Crystal record: TiTaSe4 (C2/m)

This crystal was modelled from TiNbO4 (C2/m) by replacing O by Se, then replacing Nb by Ta.

How was it computed?
We optimised the atoms and lattice with plane-wave PBEsol in GPAW, keeping the symmetry. We then ran the hybrid HSE06 (VASP) on the result. For comparison we relaxed it with the machine-learned potential PET-OMAD-S.

Computing times, on virtual CPUs of a shared Intel Xeon server
Method | k-points | One run
PBEsol (GPAW) | 7×7×5 | 3.6 min on 8 CPUs
r2SCAN (VASP) | 7×7×5 | not given
r2SCAN-L (VASP) | 7×7×5 | not given
HSE06 (VASP) | 6×6×6 | not given
PET-OMAD-S | n/a | under 1 s on 1 CPU
One run is the wall time to compute the 12-atom cell from scratch, at fixed geometry with those k-points, plus any analysis of its bands, orbitals and charges, which differs between methods. HSE06 (VASP) takes its exact exchange from every second k-point along each axis.

HSE06 tends to make a metal's bands too wide and its moments too large, so a GGA is often nearer to measurement. The density of states is a broadened average over interpolated bands, and can be 20% or more from the value at the Fermi level itself.

What does the calculation predict?
Property | Method and value
Formation energy (eV/atom) | PBEsol gives −0.744, PET-OMAD-S gives −0.757
Volume per atom (Å³) | PBEsol gives 23.72, PET-OMAD-S gives 24.02
Bulk modulus (GPa) | PET-OMAD-S gives 50
Density of states within 0.4 eV of E_F (states/eV per atom) | PBEsol gives 0.41, HSE06 gives 0.27

It has no band gap in PBEsol, and the states at the Fermi level are mainly Ti d, Ta d and Se p. It has none in HSE06 either.

What is known of its stability?
At 0 K, PET-OMAD-S finds no imaginary vibration at the zone centre.

Where are the atoms?
data_TiTaSe4
_symmetry_space_group_name_H-M 'C2/m'
_symmetry_Int_Tables_number 12
_cell_length_a 15.142
_cell_length_b 5.075
_cell_length_c 7.837
_cell_angle_alpha 90
_cell_angle_beta 109.03
_cell_angle_gamma 90
loop_
_atom_site_label
_atom_site_fract_x
_atom_site_fract_y
_atom_site_fract_z
Se1 0.0536 0 0.3132
Se2 0.8221 0 0.0012
Se3 0.284 0 0.6748
Se4 0.3944 0 0.3522
Ti1 0.2207 0 0.3259
Ta1 0.1091 0 0.6684